Relaxed structures: Ag2InSbSe4

The Ag and Sb atoms of Ag2InSbSe4 were arranged in different patterns on the sites that they share. All patterns used one cell of 16 atoms with 6 of these sites, and the atoms and the lattice relaxed.

Ag2InSbSe4 (F222), relaxed in r2SCAN (VASP):
{"group": "F222", "cell": {"a": 7.998, "b": 7.999, "c": 11.55}, "sites": [["Ag", "4a", 0, 0, 0], ["Ag", "4d", 0.25, 0.25, 0.75], ["In", "4b", 0, 0, 0.5], ["Sb", "4c", 0.25, 0.25, 0.25], ["Se", "8g", 0, 0, 0.2582], ["Se", "8h", 0.25, 0.25, 0.0025]]}

Ag2InSbSe4 (F222), relaxed in PBEsol (VASP):
{"group": "F222", "cell": {"a": 7.914, "b": 7.928, "c": 11.326}, "sites": [["Ag", "4a", 0, 0, 0], ["Ag", "4d", 0.25, 0.25, 0.75], ["In", "4b", 0, 0, 0.5], ["Sb", "4c", 0.25, 0.25, 0.25], ["Se", "8g", 0, 0, 0.251], ["Se", "8h", 0.25, 0.25, 0.5017]]}

Ag2InSbSe4 (Fmmm), relaxed in r2SCAN (VASP):
{"group": "Fmmm", "cell": {"a": 8.103, "b": 8.105, "c": 11.234}, "sites": [["Ag", "8f", 0.25, 0.25, 0.25], ["In", "4b", 0, 0, 0.5], ["Sb", "4a", 0, 0, 0], ["Se", "8e", 0.25, 0.25, 0], ["Se", "8i", 0, 0, 0.2504]]}

Ag2InSbSe4 (Fmmm), relaxed in PBEsol (VASP):
{"group": "Fmmm", "cell": {"a": 8.005, "b": 8.006, "c": 11.131}, "sites": [["Ag", "8f", 0.25, 0.25, 0.25], ["In", "4b", 0, 0, 0.5], ["Sb", "4a", 0, 0, 0], ["Se", "8e", 0.25, 0.25, 0], ["Se", "8i", 0, 0, 0.2504]]}

Ag2InSbSe4 (Cccm), unstable to distortion according to a learned potential, relaxed in PBEsol (VASP):
{"group": "Cccm", "cell": {"a": 7.896, "b": 11.277, "c": 7.99}, "sites": [["Ag", "4a", 0, 0, 0.25], ["Ag", "4e", 0.25, 0.25, 0], ["In", "4f", 0.25, 0.25, 0.5], ["Sb", "4b", 0, 0.5, 0.25], ["Se", "8h", 0, 0.2456, 0.25], ["Se", "8l", 0.2414, 0.0032, 0.5]]}

Ag2InSbSe4 (Cmme), unstable to distortion according to a learned potential, relaxed in PBEsol (VASP):
{"group": "Cmme", "cell": {"a": 7.973, "b": 11.29, "c": 7.915}, "sites": [["Ag", "4b", 0.25, 0, 0.5], ["Ag", "4g", 0, 0.25, 0.7442], ["In", "4g", 0, 0.25, 0.2585], ["Sb", "4a", 0.25, 0, 0], ["Se", "4e", 0.25, 0.25, 0], ["Se", "4f", 0.25, 0.25, 0.5], ["Se", "8m", 0, 0.0051, 0.2564]]}
